Relaxed structures: SnSe2

Superlattices of SnSe2 and SnTe2 were built with (0001) interfaces. Each has n planes of Se and then n of Te, and n was varied. Each stands free: its atoms and lattice relaxed, so the two kinds of layer share one in-plane lattice. The two pure crystals are given unstrained, in the same structure.

SnSe2 (P-3m1), relaxed in rev-vdW-DF2 (VASP):
{"group": "P-3m1", "cell": {"a": 3.865, "c": 6.094}, "sites": [["Se", "2d", "1/3", "2/3", 0.2627], ["Sn", "1a", 0, 0, 0]]}

SnSe2 (P-3m1), relaxed in optPBE-vdW (VASP):
{"group": "P-3m1", "cell": {"a": 3.906, "c": 6.317}, "sites": [["Se", "2d", "1/3", "2/3", 0.2543], ["Sn", "1a", 0, 0, 0]]}

SnTeSe (P3m1), 1 + 1 superlattice, relaxed in rev-vdW-DF2 (VASP) (doubtful):
{"group": "P3m1", "cell": {"a": 4.124, "c": 5.716}, "sites": [["Se", "1c", "2/3", "1/3", 0.7104], ["Sn", "1b", "1/3", "2/3", 0.9879], ["Te", "1a", 0, 0, 0.3017]]}

SnTeSe (P-3m1), 2 + 2 superlattice, relaxed in rev-vdW-DF2 (VASP):
{"group": "P-3m1", "cell": {"a": 4.156, "c": 11.197}, "sites": [["Se", "2d", "1/3", "2/3", 0.5937], ["Sn", "2c", 0, 0, 0.2692], ["Te", "2d", "1/3", "2/3", 0.104]]}

SnTeSe (P3m1), 3 + 3 superlattice, relaxed in rev-vdW-DF2 (VASP) (doubtful):
{"group": "P3m1", "cell": {"a": 4.009, "c": 18.338}, "sites": [["Se", "1a", 0, 0, 0.7594], ["Se", "1c", "2/3", "1/3", 0.5879], ["Se", "1c", "2/3", "1/3", 0.8976], ["Sn", "1b", "1/3", "2/3", 0.3383], ["Sn", "1b", "1/3", "2/3", 0.6742], ["Sn", "1b", "1/3", "2/3", 0.9831], ["Te", "1a", 0, 0, 0.0872], ["Te", "1a", 0, 0, 0.4389], ["Te", "1c", "2/3", "1/3", 0.2333]]}

SnTeSe (P3m1), 3 + 3 superlattice, relaxed in optPBE-vdW (VASP):
{"group": "P3m1", "cell": {"a": 4.036, "c": 19.607}, "sites": [["Se", "1a", 0, 0, 0.7541], ["Se", "1c", "2/3", "1/3", 0.5934], ["Se", "1c", "2/3", "1/3", 0.9018], ["Sn", "1b", "1/3", "2/3", 0.3393], ["Sn", "1b", "1/3", "2/3", 0.6741], ["Sn", "1b", "1/3", "2/3", 0.9822], ["Te", "1a", 0, 0, 0.0775], ["Te", "1a", 0, 0, 0.434], ["Te", "1c", "2/3", "1/3", 0.2437]]}

SnTeSe (P3m1), 3 + 3 superlattice, relaxed in r2SCAN+D3(BJ) (VASP):
{"group": "P3m1", "cell": {"a": 3.964, "c": 19.407}, "sites": [["Se", "1a", 0, 0, 0.7528], ["Se", "1c", "2/3", "1/3", 0.5949], ["Se", "1c", "2/3", "1/3", 0.9029], ["Sn", "1b", "1/3", "2/3", 0.3395], ["Sn", "1b", "1/3", "2/3", 0.6742], ["Sn", "1b", "1/3", "2/3", 0.9824], ["Te", "1a", 0, 0, 0.0748], ["Te", "1a", 0, 0, 0.4325], ["Te", "1c", "2/3", "1/3", 0.2459]]}

SnTeSe (P-3m1), 4 + 4 superlattice, relaxed in rev-vdW-DF2 (VASP):
{"group": "P-3m1", "cell": {"a": 4.113, "c": 22.829}, "sites": [["Se", "2d", "1/3", "2/3", 0.4325], ["Se", "2d", "1/3", "2/3", 0.6631], ["Sn", "1a", 0, 0, 0], ["Sn", "1b", 0, 0, 0.5], ["Sn", "2c", 0, 0, 0.2695], ["Te", "2d", "1/3", "2/3", 0.187], ["Te", "2d", "1/3", "2/3", 0.918]]}

SnTe2 (P-3m1), relaxed in rev-vdW-DF2 (VASP):
{"group": "P-3m1", "cell": {"a": 4.36, "c": 5.705}, "sites": [["Sn", "1a", 0, 0, 0], ["Te", "2d", "1/3", "2/3", 0.3081]]}

SnTe2 (P-3m1), relaxed in optPBE-vdW (VASP):
{"group": "P-3m1", "cell": {"a": 4.427, "c": 5.762}, "sites": [["Sn", "1a", 0, 0, 0], ["Te", "2d", "1/3", "2/3", 0.3064]]}
